Relaxed structures: Mg2VO4

In Mg2VO4, one V atom in 4 was replaced by Mn or Zr. All runs used one cell of 28 atoms, in which the atoms and the lattice relaxed.

Mn substituting for V in Mg2VO4 (Fd-3m), 1 in 4, spin-polarized, relaxed in PBEsol:
{"group": "P-4m2", "cell": {"a": 5.895, "c": 8.394}, "sites": [["Mg", "4j", 0, 0.2477, 0.8714], ["Mg", "4k", 0.2408, 0.5, 0.6231], ["Mn", "1d", 0, 0, 0.5], ["O", "4j", 0, 0.2567, 0.1218], ["O", "4j", 0, 0.2638, 0.6384], ["O", "4k", 0.2501, 0.5, 0.3708], ["O", "4k", 0.2576, 0.5, 0.8815], ["V", "1b", 0.5, 0.5, 0], ["V", "2g", 0, 0.5, 0.2514]]}

Mn substituting for V in Mg2VO4 (Fd-3m), 1 in 4, spin-polarized, relaxed in r2SCAN:
{"group": "P-4m2", "cell": {"a": 5.917, "c": 8.352}, "sites": [["Mg", "4j", 0, 0.2458, 0.8719], ["Mg", "4k", 0.2406, 0.5, 0.6229], ["Mn", "1d", 0, 0, 0.5], ["O", "4j", 0, 0.2544, 0.1222], ["O", "4j", 0, 0.2676, 0.639], ["O", "4k", 0.2532, 0.5, 0.3693], ["O", "4k", 0.259, 0.5, 0.883], ["V", "1b", 0.5, 0.5, 0], ["V", "2g", 0, 0.5, 0.2532]]}

Zr substituting for V in Mg2VO4 (Fd-3m), 1 in 4, spin-polarized, relaxed in PBEsol:
{"group": "P-4m2", "cell": {"a": 5.942, "c": 8.412}, "sites": [["Mg", "4j", 0, 0.2514, 0.3783], ["Mg", "4k", 0.2515, 0.5, 0.1284], ["O", "4j", 0, 0.2477, 0.6247], ["O", "4j", 0, 0.2676, 0.138], ["O", "4k", 0.2492, 0.5, 0.8763], ["O", "4k", 0.2529, 0.5, 0.3796], ["V", "1c", 0.5, 0.5, 0.5], ["V", "2g", 0, 0.5, 0.7483], ["Zr", "1a", 0, 0, 0]]}

Zr substituting for V in Mg2VO4 (Fd-3m), 1 in 4, spin-polarized, relaxed in r2SCAN:
{"group": "P-4m2", "cell": {"a": 5.926, "c": 8.46}, "sites": [["Mg", "4j", 0, 0.2523, 0.3786], ["Mg", "4k", 0.2512, 0.5, 0.1296], ["O", "4j", 0, 0.2492, 0.6229], ["O", "4j", 0, 0.267, 0.1395], ["O", "4k", 0.2473, 0.5, 0.8786], ["O", "4k", 0.2512, 0.5, 0.3791], ["V", "1c", 0.5, 0.5, 0.5], ["V", "2g", 0, 0.5, 0.7485], ["Zr", "1a", 0, 0, 0]]}
